Relaxed structures: Cs4KLiFe2F12

In Cs4KLiFe2F12, one Fe atom in 4 was replaced by Ti, Mn or Pb. All runs used one cell of 40 atoms, in which the atoms and the lattice relaxed.

Cs4KLiFe2F12 (R-3m), spin-polarized, relaxed in r2SCAN:
{"group": "R-3m", "cell": {"a": 6.336, "c": 30.876}, "sites": [["Cs", "6c", 0, 0, 0.1332], ["Cs", "6c", 0, 0, 0.2851], ["F", "18h", 0.0419, 0.5209, 0.2852], ["F", "18h", 0.0561, 0.528, 0.123], ["Fe", "6c", 0, 0, 0.4157], ["K", "3a", 0, 0, 0], ["Li", "3b", 0, 0, 0.5]]}

Cs4KLiFe2F12 (R-3m), spin-polarized, relaxed in PBEsol:
{"group": "R-3m", "cell": {"a": 6.3, "c": 30.922}, "sites": [["Cs", "6c", 0, 0, 0.1332], ["Cs", "6c", 0, 0, 0.284], ["F", "18h", 0.0398, 0.5199, 0.2847], ["F", "18h", 0.0536, 0.5268, 0.1233], ["Fe", "6c", 0, 0, 0.416], ["K", "3a", 0, 0, 0], ["Li", "3b", 0, 0, 0.5]]}

Ti substituting for Fe in Cs4KLiFe2F12 (R-3m), 1 in 4, spin-polarized, relaxed in r2SCAN:
40
Lattice="3.1797 5.5074 0 -3.1797 5.5074 0 3.1797 -1.8358 20.5832" pbc="T T T"
K 3.18 5.507 0.03
F 0 2.069 1.495
F -1.388 4.473 1.495
F 1.388 4.473 1.495
Cs 0 7.343 1.488
Fe 0 3.672 2.561
F 1.323 2.908 3.813
F 0 5.199 3.813
F 1.857 8.415 3.813
Cs 3.18 5.507 4.088
Li 0 3.672 5.152
Cs 0 7.343 6.128
F 0 2.135 6.488
F -1.33 4.44 6.488
F 1.33 4.44 6.488
Fe 0 3.672 7.736
Cs 3.18 5.507 8.639
F 1.388 2.87 8.841
F 0 5.275 8.841
F 1.791 8.377 8.841
K 0 7.343 10.253
Cs 0 3.672 11.575
F 1.379 0.796 11.804
F 3.18 3.915 11.804
F 1.8 6.304 11.804
Ti 3.18 5.507 12.851
F 1.862 4.747 14.035
F 4.497 4.747 14.035
F 3.18 7.029 14.035
Cs 3.18 1.836 14.579
Li 3.18 5.507 15.535
F 1.327 0.766 16.737
Cs 0 3.672 16.651
F 3.18 3.975 16.737
F 1.852 6.274 16.737
Fe 3.18 5.507 18.055
F 1.765 4.691 19.083
F 4.594 4.691 19.083
F 3.18 7.141 19.083
Cs 3.18 1.836 19.169

Ti substituting for Fe in Cs4KLiFe2F12 (R-3m), 1 in 4, spin-polarized, relaxed in PBEsol:
40
Lattice="3.165 5.4819 0 -3.165 5.4819 0 3.165 -1.8273 20.6901" pbc="T T T"
K 3.165 5.482 0.052
F 0 2.044 1.511
F -1.395 4.46 1.511
F 1.395 4.46 1.511
Cs 0 7.309 1.592
Fe 0 3.655 2.585
F 1.334 2.884 3.846
F 0 5.195 3.846
F 1.831 8.366 3.846
Cs 3.165 5.482 4.076
Li 0 3.655 5.173
Cs 0 7.309 6.113
F 0 2.11 6.521
F -1.338 4.427 6.521
F 1.338 4.427 6.521
Fe 0 3.655 7.766
Cs 3.165 5.482 8.563
F 1.386 2.854 8.902
F 0 5.255 8.902
F 1.779 8.336 8.902
K 0 7.309 10.276
Cs 0 3.655 11.499
F 1.355 0.782 11.859
F 3.165 3.917 11.859
F 1.81 6.264 11.859
Ti 3.165 5.482 12.906
F 1.866 4.732 14.069
F 4.464 4.732 14.069
F 3.165 6.982 14.069
Cs 3.165 1.827 14.77
Li 3.165 5.482 15.656
F 1.334 0.77 16.811
F 3.165 3.941 16.811
F 1.831 6.252 16.811
Cs 0 3.655 16.864
Fe 3.165 5.482 18.159
F 1.739 4.658 19.167
F 4.591 4.658 19.167
F 3.165 7.129 19.167
Cs 3.165 1.827 19.349

Mn substituting for Fe in Cs4KLiFe2F12 (R-3m), 1 in 4, spin-polarized, relaxed in r2SCAN:
40
Lattice="3.1591 5.4718 0 -3.194 5.4919 -0.0242 3.262 -1.8833 20.574" pbc="T T T"
K -3.18 5.483 -0.016
F -0.003 2.052 1.493
F -1.389 4.449 1.472
F 1.38 4.448 1.493
Cs -0.018 7.306 1.47
Fe -0.012 3.654 2.545
F 1.296 2.899 3.809
F -0.022 5.179 3.79
F 1.821 8.372 3.79
Cs 3.148 5.478 4.12
Li -0.03 3.665 5.138
Cs -0.05 7.324 6.163
F -0.036 2.15 6.485
F -1.358 4.431 6.467
F 1.279 4.427 6.485
Fe -0.05 3.676 7.73
F 1.324 2.883 8.812
F -0.062 5.281 8.776
Cs 3.109 5.5 8.818
F 1.713 8.356 8.776
K 3.131 1.839 10.296
Cs -0.021 3.659 11.739
F 1.322 0.762 11.752
F 3.16 3.945 11.752
F 1.667 6.333 11.791
Mn 3.192 5.452 12.834
F 1.992 4.656 14.042
F 3.282 6.889 14.042
F 4.66 4.605 14.15
Cs 3.303 1.74 14.4
Li 3.413 5.325 15.424
Cs 0.108 3.585 16.456
F 1.974 6.156 16.746
F 1.449 0.687 16.777
F 3.289 3.873 16.777
Fe 3.266 5.41 18.016
Cs 3.279 1.754 19.105
F 1.874 4.614 19.068
F 4.643 4.615 19.092
F 3.259 7.012 19.068

Mn substituting for Fe in Cs4KLiFe2F12 (R-3m), 1 in 4, spin-polarized, relaxed in PBEsol:
40
Lattice="3.1375 5.4344 0 -3.1757 5.4564 -0.0203 3.2291 -1.8643 20.6238" pbc="T T T"
K -3.166 5.45 -0.011
F -0.003 2.023 1.512
F -1.39 4.425 1.484
F 1.384 4.424 1.512
Cs -0.02 7.257 1.526
Fe -0.013 3.63 2.557
F 1.301 2.871 3.825
F -0.023 5.16 3.807
F 1.795 8.308 3.807
Cs 3.124 5.442 4.134
Li -0.033 3.642 5.153
Cs -0.056 7.278 6.188
F -0.042 2.123 6.501
F -1.369 4.413 6.479
F 1.278 4.408 6.501
Fe -0.058 3.656 7.747
F 1.314 2.864 8.833
F -0.072 5.267 8.785
Cs 3.083 5.465 8.797
F 1.677 8.297 8.785
K 3.106 1.829 10.324
F 1.302 0.766 11.776
Cs -0.033 3.641 11.812
F 3.125 3.923 11.776
F 1.618 6.311 11.856
Mn 3.165 5.418 12.863
F 1.981 4.613 14.072
F 3.27 6.846 14.072
F 4.657 4.556 14.189
Cs 3.29 1.723 14.435
Li 3.406 5.279 15.459
Cs 0.094 3.568 16.507
F 1.44 0.696 16.819
F 3.254 3.838 16.819
F 1.93 6.131 16.784
Fe 3.222 5.385 18.059
Cs 3.237 1.754 19.109
F 1.824 4.588 19.099
F 4.596 4.592 19.141
F 3.213 6.995 19.099

Pb substituting for Fe in Cs4KLiFe2F12 (R-3m), 1 in 4, spin-polarized, relaxed in r2SCAN:
40
Lattice="3.197 5.5374 0 -3.197 5.5374 0 3.197 -1.8458 21.0033" pbc="T T T"
K 3.197 5.537 0.048
F 0 2.088 1.522
F -1.389 4.494 1.522
F 1.389 4.494 1.522
Cs 0 7.383 1.5
Fe 0 3.692 2.573
F 1.319 2.93 3.827
F 0 5.214 3.827
F 1.878 8.468 3.827
Cs 3.197 5.537 4.115
Li 0 3.692 5.158
Cs 0 7.383 6.159
F 0 2.166 6.501
F -1.321 4.455 6.501
F 1.321 4.455 6.501
Fe 0 3.692 7.748
F 1.382 2.893 8.808
F 0 5.288 8.808
Cs 3.197 5.537 8.782
F 1.815 8.431 8.808
K 0 7.383 10.228
F 1.57 0.906 11.872
Cs 0 3.692 11.877
F 3.197 3.724 11.872
F 1.627 6.444 11.872
Pb 3.197 5.537 13.126
F 1.772 4.715 14.664
F 4.622 4.715 14.664
F 3.197 7.183 14.664
Cs 3.197 1.846 14.934
Li 3.197 5.537 15.947
Cs 0 3.692 16.98
F 1.319 0.761 17.292
F 3.197 4.015 17.292
F 1.878 6.299 17.292
Fe 3.197 5.537 18.54
Cs 3.197 1.846 19.577
F 1.813 4.739 19.604
F 4.581 4.739 19.604
F 3.197 7.135 19.604

Pb substituting for Fe in Cs4KLiFe2F12 (R-3m), 1 in 4, spin-polarized, relaxed in PBEsol:
40
Lattice="3.1773 5.5032 0 -3.1773 5.5032 0 3.1773 -1.8344 21.0932" pbc="T T T"
K 3.177 5.503 0.046
F 0 2.062 1.534
F -1.392 4.472 1.534
F 1.392 4.472 1.534
Cs 0 7.338 1.534
Fe 0 3.669 2.581
F 1.324 2.905 3.838
F 0 5.197 3.838
F 1.854 8.408 3.838
Cs 3.177 5.503 4.115
Li 0 3.669 5.174
Cs 0 7.338 6.178
F 0 2.139 6.516
F -1.325 4.434 6.516
F 1.325 4.434 6.516
Fe 0 3.669 7.773
Cs 3.177 5.503 8.719
F 1.39 2.866 8.818
F 0 5.273 8.818
F 1.788 8.37 8.818
K 0 7.338 10.286
F 1.575 0.909 11.956
Cs 0 3.669 12.022
F 3.177 3.685 11.956
F 1.603 6.412 11.956
Pb 3.177 5.503 13.198
F 1.746 4.677 14.738
F 4.608 4.677 14.738
F 3.177 7.155 14.738
Cs 3.177 1.834 15.016
Li 3.177 5.503 16.027
Cs 0 3.669 17.044
F 1.323 0.764 17.37
F 3.177 3.976 17.37
F 1.854 6.267 17.37
Fe 3.177 5.503 18.623
Cs 3.177 1.834 19.626
F 1.791 4.703 19.682
F 4.563 4.703 19.682
F 3.177 7.103 19.682
